Relaxed structures: SnGe2

Films of SnGe2 with (001) faces were cut to different thicknesses. Hydrogen caps every broken bond. Indices refer to the conventional cell of the ordered crystal (C2/m). On the cubic axes of the simpler crystal in which Ge and Sn aren't told apart, (001) is of the type {311}. The in-plane lattice was held at the bulk's, and all atoms relaxed.

The (001) surface of SnGe2 (C2/m), 5.4 Å film, hydrogen-capped, relaxed in PBEsol (GPAW):
12
Lattice="4.2183 0 0 -2.1092 6.9724 0 0 0 21.0608" pbc="T T F"
H 0 2.994 6.778
H 0 5.72 7.378
Sn 0 4.14 8.066
H 2.109 0.686 8.56
Ge 2.109 3.732 9.532
Ge 2.109 1.323 9.991
Ge 0 0.565 11.07
Ge 2.109 5.129 11.528
H 0 1.201 12.501
Sn 0 4.72 12.995
H 0 3.141 13.683
H 0 5.866 14.283

The (001) surface of SnGe2 (C2/m), 10.8 Å film, hydrogen-capped, relaxed in PBEsol (GPAW):
18
Lattice="4.2183 0 0 -2.1092 6.9724 0 0 0 26.4766" pbc="T T F"
H 0 2.973 6.791
H 0 5.71 7.37
Sn 0 4.133 8.068
H 2.109 0.667 8.572
Ge 2.109 3.737 9.543
Ge 2.109 1.321 10.002
Ge 0 0.588 11.132
Ge 2.109 5.136 11.556
Sn 0 4.545 12.994
Sn 0 1.773 13.483
Ge 2.109 1.182 14.921
Ge 0 5.73 15.345
Ge 2.109 4.997 16.475
Ge 2.109 2.581 16.934
H 2.109 5.651 17.905
Sn 0 2.184 18.409
H 0 0.608 19.107
H 0 3.345 19.686

The (001) surface of SnGe2 (C2/m), 16.2 Å film, hydrogen-capped, relaxed in PBEsol (GPAW):
24
Lattice="4.2183 0 0 -2.1092 6.9724 0 0 0 31.8925" pbc="T T F"
H 0 2.998 6.777
H 0 5.726 7.39
Sn 0 4.142 8.069
H 2.109 0.663 8.575
Ge 2.109 3.736 9.542
Ge 2.109 1.32 10.003
Ge 0 0.587 11.134
Ge 2.109 5.135 11.558
Sn 0 4.541 12.999
Sn 0 1.768 13.489
Ge 2.109 1.186 14.934
Ge 0 5.729 15.361
Ge 2.109 5.019 16.532
Ge 2.109 2.59 16.959
Sn 0 2.007 18.404
Sn 2.109 6.207 18.893
Ge 0 5.613 20.334
Ge 0 3.189 20.759
Ge 2.109 2.455 21.889
Ge 2.109 0.039 22.35
H 2.109 3.113 23.318
Sn 2.109 6.606 23.824
H 2.109 5.022 24.503
H 0 0.777 25.115
